Relaxed structures: NiFe

Superlattices of NiFe and NiMn were built with (110) interfaces. Each has n planes of Fe and then n of Mn, and n was varied. Each stands free: its atoms and lattice relaxed, so the two kinds of layer share one in-plane lattice. The two pure crystals are given unstrained, in the same structure.

NiFe (P4/mmm), spin-polarized, relaxed in HSE06:
{"group": "P4/mmm", "cell": {"a": 2.564, "c": 3.515}, "sites": [["Fe", "1a", 0, 0, 0], ["Ni", "1d", 0.5, 0.5, 0.5]]}

NiFe (P4/mmm), spin-polarized, relaxed in HISS:
{"group": "P4/mmm", "cell": {"a": 2.583, "c": 3.483}, "sites": [["Fe", "1a", 0, 0, 0], ["Ni", "1d", 0.5, 0.5, 0.5]]}

Ni2MnFe (P4/mmm), 1 + 1 superlattice, spin-polarized, not the ground state, relaxed in PBEsol:
{"group": "P4/mmm", "cell": {"a": 3.477, "c": 3.537}, "sites": [["Fe", "1c", 0.5, 0.5, 0], ["Mn", "1a", 0, 0, 0], ["Ni", "2e", 0, 0.5, 0.5]]}

Ni2MnFe (Pmmm), 3 + 3 superlattice, spin-polarized, relaxed in PBEsol (doubtful):
{"group": "Pmmm", "cell": {"a": 3.496, "b": 3.545, "c": 10.531}, "sites": [["Fe", "1a", 0, 0, 0], ["Fe", "2s", 0.5, 0, 0.1618], ["Mn", "1d", 0.5, 0, 0.5], ["Mn", "2q", 0, 0, 0.3351], ["Ni", "1f", 0.5, 0.5, 0], ["Ni", "1g", 0, 0.5, 0.5], ["Ni", "2r", 0, 0.5, 0.1661], ["Ni", "2t", 0.5, 0.5, 0.3332]]}

NiMn (Pm-3m), spin-polarized, relaxed in PBEsol:
{"group": "Pm-3m", "cell": {"a": 2.869}, "sites": [["Mn", "1a", 0, 0, 0], ["Ni", "1b", 0.5, 0.5, 0.5]]}

NiMn (Pm-3m), spin-polarized, relaxed in HSE06:
{"group": "Pm-3m", "cell": {"a": 2.96}, "sites": [["Mn", "1a", 0, 0, 0], ["Ni", "1b", 0.5, 0.5, 0.5]]}

NiMn (Pm-3m), spin-polarized, relaxed in HISS:
{"group": "Pm-3m", "cell": {"a": 2.963}, "sites": [["Mn", "1a", 0, 0, 0], ["Ni", "1b", 0.5, 0.5, 0.5]]}
